Relaxed structures: ZnCl2

In ZnCl2, a fraction x of the Cl atoms was replaced by Br. Every composition used one cell of 12 atoms with 8 of these sites, and the atoms and the lattice relaxed.

ZnCl2 (P42/nmc), relaxed in r2SCAN+D3(BJ) (our DFT code):
{"group": "P4_2/nmc", "origin": 2, "cell": {"a": 3.667, "c": 10.613}, "sites": [["Cl", "4d", 0.25, 0.25, 0.3768], ["Zn", "2a", 0.25, 0.75, 0.25]]}

ZnCl2 (P42/nmc), relaxed in rVV10 (our DFT code):
{"group": "P4_2/nmc", "origin": 2, "cell": {"a": 3.709, "c": 10.509}, "sites": [["Cl", "4d", 0.25, 0.25, 0.3808], ["Zn", "2a", 0.25, 0.75, 0.25]]}

ZnCl2 (P42/nmc), relaxed in HSE06+D3(BJ) (our DFT code):
{"group": "P4_2/nmc", "origin": 2, "cell": {"a": 3.679, "c": 10.538}, "sites": [["Cl", "4d", 0.25, 0.25, 0.3775], ["Zn", "2a", 0.25, 0.75, 0.25]]}

ZnCl2 (P42/nmc), relaxed in PBEsol+D3(BJ) (SIESTA):
{"group": "P4_2/nmc", "origin": 2, "cell": {"a": 3.572, "c": 10.001}, "sites": [["Cl", "4d", 0.25, 0.25, 0.388], ["Zn", "2a", 0.25, 0.75, 0.25]]}

Zn2BrCl3 (Fmm2), relaxed in rVV10 (our DFT code):
{"group": "Fmm2", "cell": {"a": 7.501, "b": 7.502, "c": 21.631}, "sites": [["Br", "4a", 0, 0, 0.4305], ["Br", "4a", 0, 0, 0.6804], ["Cl", "4a", 0, 0, 0.1879], ["Cl", "4a", 0, 0, 0.9378], ["Cl", "8b", 0.25, 0.25, 0.0645], ["Cl", "8b", 0.25, 0.25, 0.3145], ["Zn", "8c", 0, 0.2475, 0.0014], ["Zn", "8d", 0.2477, 0, 0.2514]]}

Zn2BrCl3 (Fmm2), relaxed in HSE06+D3(BJ) (our DFT code):
{"group": "Fmm2", "cell": {"a": 7.43, "b": 7.43, "c": 21.652}, "sites": [["Br", "4a", 0, 0, 0.4321], ["Br", "4a", 0, 0, 0.6821], ["Cl", "4a", 0, 0, 0.1892], ["Cl", "4a", 0, 0, 0.9392], ["Cl", "8b", 0.25, 0.25, 0.0629], ["Cl", "8b", 0.25, 0.25, 0.3129], ["Zn", "8c", 0, 0.2474, 0.0014], ["Zn", "8d", 0.2476, 0, 0.2514]]}

Zn4Br7Cl (Fmm2), relaxed in r2SCAN+D3(BJ) (our DFT code):
{"group": "Fmm2", "cell": {"a": 7.62, "b": 7.668, "c": 22.85}, "sites": [["Br", "4a", 0, 0, 0.4362], ["Br", "4a", 0, 0, 0.6841], ["Br", "4a", 0, 0, 0.9362], ["Br", "8b", 0.25, 0.25, 0.0656], ["Br", "8b", 0.25, 0.25, 0.3123], ["Cl", "4a", 0, 0, 0.1906], ["Zn", "8c", 0, 0.2499, 0.5007], ["Zn", "8d", 0.2467, 0, 0.248]]}

Zn4Br7Cl (Fmm2), relaxed in rVV10 (our DFT code):
{"group": "Fmm2", "cell": {"a": 7.708, "b": 7.762, "c": 22.604}, "sites": [["Br", "4a", 0, 0, 0.4338], ["Br", "4a", 0, 0, 0.6817], ["Br", "4a", 0, 0, 0.9339], ["Br", "8b", 0.25, 0.25, 0.068], ["Br", "8b", 0.25, 0.25, 0.3145], ["Cl", "4a", 0, 0, 0.1883], ["Zn", "8c", 0, 0.25, 0.0007], ["Zn", "8d", 0.2468, 0, 0.2479]]}

Zn4Br7Cl (Fmm2), relaxed in HSE06+D3(BJ) (our DFT code):
{"group": "Fmm2", "cell": {"a": 7.607, "b": 7.656, "c": 22.556}, "sites": [["Br", "4a", 0, 0, 0.4351], ["Br", "4a", 0, 0, 0.6832], ["Br", "4a", 0, 0, 0.9352], ["Br", "8b", 0.25, 0.25, 0.0665], ["Br", "8b", 0.25, 0.25, 0.3133], ["Cl", "4a", 0, 0, 0.1896], ["Zn", "8c", 0, 0.25, 0.0006], ["Zn", "8d", 0.2467, 0, 0.248]]}

ZnBr2 (P42/nmc), relaxed in HSE06+D3(BJ) (our DFT code):
{"group": "P4_2/nmc", "origin": 2, "cell": {"a": 3.836, "c": 11.348}, "sites": [["Br", "4d", 0.25, 0.25, 0.3797], ["Zn", "2a", 0.25, 0.75, 0.25]]}

ZnBr2 (P42/nmc), relaxed in PBEsol+D3(BJ) (SIESTA):
{"group": "P4_2/nmc", "origin": 2, "cell": {"a": 3.731, "c": 10.792}, "sites": [["Br", "4d", 0.25, 0.25, 0.3888], ["Zn", "2a", 0.25, 0.75, 0.25]]}
